Cs2CoZn2O4 (C2/c)

The starting structure is that of Rb2Zn3O4 (C2/c), with the Zn on one of its sites replaced by Co, and Rb replaced by Cs.

VASP relaxed the atoms and the lattice in PBE+U, with PBE PAW potentials (O, Co, Zn, Cs_sv), a 520 eV cutoff, Gaussian smearing of 0.05 eV, U = 3.32 eV on Co d and 4×4×4 k-points along the computed cell's own vectors. r2SCAN was run once at that geometry, with no U, from the same starting spins. The spins are collinear and spin–orbit coupling is left out, so no moment has an orbital part. An atom's moment is the part within a sphere round it, so the atoms' moments needn't add up to the cell's. In a test, such moments on V to Ni lay typically 0.2 to 0.4 μB from measured ordered moments. In a test, a search of spin orders like the one below ended with antiparallel spins for three in four known antiferromagnets, and with parallel ones for seven in eight ferromagnets.

Computing times, on virtual CPUs of a shared Intel Xeon server
Method | k-points | Work | Runs | Total CPU time
PBE+U (VASP) | 4×4×4 | 1 cell of 18 atoms, relaxed | 7 | 4.5 h
r2SCAN (VASP) | 4×4×4 | 1 cell of 18 atoms, fixed geometry | 1 | 1.8 h
A total includes any relaxation, mostly from another method's geometry, and further runs for band edges, spin states, other properties or references, whose cells and meshes can differ.

The PBE+U formation energy is against the pure elements, each relaxed by the same method but with no U on Co. It includes the fitted corrections of Wang et al. (2021) that the Materials Project uses: −0.687 eV for each O and −1.638 eV for each Co. In a test on known compounds, such values lay typically 0.05 eV per atom from measured enthalpies, and over 0.18 in one case of ten. It doesn't show whether the crystal is stable against other compounds.

The crystal is monoclinic (C2/c). Its 18-atom cell in JSON:
{"lattice_angstrom": [[7.9487, -3.4298, 0.0377], [7.9487, 3.4298, 0.0377], [-1.1679, 0.0, 5.7808]], "species": ["O", "O", "O", "O", "O", "O", "O", "O", "Co", "Co", "Zn", "Zn", "Zn", "Zn", "Cs", "Cs", "Cs", "Cs"], "fractional": [[0.1386, 0.3727, 0.2022], [0.6273, 0.8614, 0.2978], [0.8614, 0.6273, 0.7978], [0.3727, 0.1386, 0.7022], [0.5564, 0.3045, 0.4584], [0.6955, 0.4436, 0.0416], [0.3045, 0.5564, 0.9584], [0.4436, 0.6955, 0.5416], [0.4863, 0.5137, 0.25], [0.5137, 0.4863, 0.75], [0.8078, 0.5865, 0.0883], [0.4135, 0.1922, 0.4117], [0.1922, 0.4135, 0.9117], [0.5865, 0.8078, 0.5883], [0.2618, 0.9657, 0.006], [0.0343, 0.7382, 0.494], [0.7382, 0.0343, 0.994], [0.9657, 0.2618, 0.506]]}

Spin moments in μB, in the same order of atoms:
PBE+U: 0.00 0.00 0.00 0.00 0.00 0.00 0.00 0.00 2.64 −2.64 0.00 0.00 0.00 0.00 0.00 0.00 0.00 0.00
r2SCAN: 0.00 0.00 0.00 0.00 0.00 0.00 0.00 0.00 2.57 −2.57 0.00 0.00 0.00 0.00 0.00 0.00 0.00 0.00

Net spin moment of the 18-atom cell: PBE+U gives 0.00 μB, r2SCAN gives 0.00 μB
Formation energy: PBE+U gives −1.531 eV/atom
Volume: PBE+U gives 17.53 Å³ per atom

In PBE+U the state given has antiparallel spins that cancel, and a gap at the computed k-points. Its spins started with sizes of 4 μB on Co. The crystal was first relaxed from a start with parallel spins, and one other pattern of signs was then tried at that geometry. That lay 9 meV per atom of Co below the first state, so it was relaxed in its turn and is the one given. The first had parallel spins, with a net moment of 6.00 μB for this cell. So small a difference leaves the true order open. The relaxation kept the symmetry of the atoms and their starting spins. Any distortions of under 0.02 Å were then averaged out.